Computed properties of Zn2Sb2O7 (C2/m)

This crystal was modelled from Mg2V2O7 (C2/m) by replacing V by Sb, then replacing Mg by Zn.

How was it computed?
The geometry is from r2SCAN (our DFT code, 500 eV cutoff) under symmetry constraints. Single-point runs followed with the hybrid HSE06 (VASP). Values from PBEsol (our DFT code) follow a separate relaxation.

Computing times, on virtual CPUs of a shared AMD EPYC server
Method | k-points | One run
r2SCAN (our DFT code) | 5×5×5 | 40 s on 1 CPU
PBEsol (our DFT code) | 5×5×5 | 26 s on 1 CPU
r2SCAN+D3(BJ)-ATM (our DFT code) | 5×5×5 | 30 s on 1 CPU
r2SCAN-L (VASP) | 5×5×5 | not given
HSE06 (VASP) | 3×3×3 | not given
HSEsol (our DFT code) | 3×3×3 | 40 s on 1 CPU
One run is the wall time to compute the 11-atom cell from scratch, at fixed geometry with those k-points, plus any analysis of its bands, orbitals and charges, which differs between methods.

Spin-orbit coupling is left out of the properties listed below, though the crystal holds Sb.

Where are the atoms?
data_Zn2Sb2O7
_symmetry_space_group_name_H-M 'C2/m'
_symmetry_Int_Tables_number 12
_cell_length_a 6.235
_cell_length_b 9.524
_cell_length_c 5.278
_cell_angle_alpha 90
_cell_angle_beta 93.9
_cell_angle_gamma 90
loop_
_atom_site_label
_atom_site_fract_x
_atom_site_fract_y
_atom_site_fract_z
O1 0 0 0.5
O2 0.5879 0 0.2865
O3 0.2432 0.1711 0.1893
Zn1 0 0.273 0
Sb1 0.2749 0 0.3705

What does the calculation predict?
Band gap (eV): r2SCAN gives 2.15, HSE06 gives 3.36, PBEsol gives 1.51
Formation energy (eV/atom): r2SCAN gives −1.433, PBEsol gives −1.304
Volume per atom (Å³): r2SCAN gives 14.21, PBEsol gives 14.35
Mean static permittivity: r2SCAN gives 10.2, PBEsol gives 12.1

In r2SCAN the gap is indirect; the valence edge is mainly O p; the conduction edge is mainly Sb s, Zn s and O s. Local-orbital LDA in the program SIESTA has no result, as it relaxes the crystal to another structure.

What is known of its stability?
At 0 K, r2SCAN finds no imaginary vibration at the zone centre, though the machine-learned potential MACE-MPA-0 finds it unstable, with imaginary vibration in a supercell of 22 atoms (down to 60i cm⁻¹).